Computed properties of InPO4 (F-43m)

InPO4 was built from GaNbO4 (I-4) by replacing Nb by Ta, then replacing Ga by In, then replacing Ta by P.

Method
Structure relaxed by HSE06 in our DFT code. Relaxed separately: r2SCAN (our DFT code) and the machine-learned potential SevenNet-0.

Computing times, on virtual CPUs of a shared AMD EPYC server
Method | k-points | One run
HSE06 (our DFT code) | 6×6×6 | 35 s on 2 CPUs
HSE06 (VASP) | 3×3×3 | not given
r2SCAN (our DFT code) | 6×6×6 | 18 s on 1 CPU
MS-PBEl (VASP) | 6×6×6 | not given
rSCAN (VASP) | 6×6×6 | not given
B3LYP (VASP) | 3×3×3 | not given
HSE06+BSE (VASP) | 5×5×5 | not given
SevenNet-0 | n/a | under 1 s on 1 CPU
One run is the wall time to compute the 6-atom cell from scratch, at fixed geometry with those k-points, plus any analysis of its bands, orbitals and charges, which differs between methods. Semilocal runs correct the energies, forces and stresses of HSE06 (VASP) and B3LYP (VASP) for a coarse k-mesh, and a single run's time leaves them out. The time of a method with +BSE in its name includes its semilocal bands and screening, but not the run whose gap it borrows.

A machine-learned potential finds that this structure, once disturbed, distorts and gains at least 73 meV per atom. The formation energy's elemental references include orthorhombic P.

Properties
Property | Method and value
Band gap (eV) | HSE06 gives 5.16, r2SCAN gives 3.94
Formation energy (eV/atom) | HSE06 gives −2.002, r2SCAN gives −2.053
Volume per atom (Å³) | HSE06 gives 22.24, r2SCAN gives 22.34, SevenNet-0 gives 22.91
Bulk modulus (GPa) | SevenNet-0 gives 86
Harmonic-mean electron mass (m_e) | r2SCAN gives 0.522
Shear modulus (GPa) | SevenNet-0 gives 13

In HSE06 the gap is direct; the valence edge is mainly O p; the conduction edge is mainly In s and O s. Local-orbital vdW-DF2 in the program SIESTA disagrees on the band gap, giving 2.19 eV. Excitons were added by the Bethe-Salpeter equation (HSE06+BSE, in VASP), on r2SCAN bands moved rigidly to the gap of HSE06. In tests, such excitons' binding energies lay 10 to 90% above those of published calculations. The ions are held still. In a polar crystal their screening weakens the real binding, at times severalfold if it is well under 1 eV. The equation's k-mesh and limited bands can put its refractive index 5% off, or 10% near the absorption edge. HSE06's gap is often 1 to 3 eV too narrow in a wide-gap crystal, and about 1 eV in a thin film, which puts the excitons too low by as much, and an index up to 15% too high. In HSE06+BSE, the lowest direct exciton's binding energy is 1.68 eV and the mean refractive index at 589 nm is 1.53. The binding energy counts from the smallest direct gap, and that exciton is dark or weak.

Experiment
A sample of this composition has been made, with a cell that fits Cmcm (quoted by Aviles-Coronado et al., 2026).

Stability
At 0 K, HSE06 finds it unstable, with imaginary vibration at the zone centre (down to 115i cm⁻¹).

Structure
The crystal is cubic (F-43m). Its primitive cell in POSCAR format:
InPO4
1.0
-2.8681 2.8681 4.0562
2.8681 -2.8681 4.0562
2.8681 2.8681 -4.0562
O In P
4 1 1
Direct
0.1418 0.4253 0.2835
0.5747 0.8582 0.7165
0.1418 0.8582 0.7165
0.1418 0.8582 0.2835
0 0 0
0.25 0.75 0.5

In has 4 O at 1.99 Å; P has 4 O at 1.52 Å.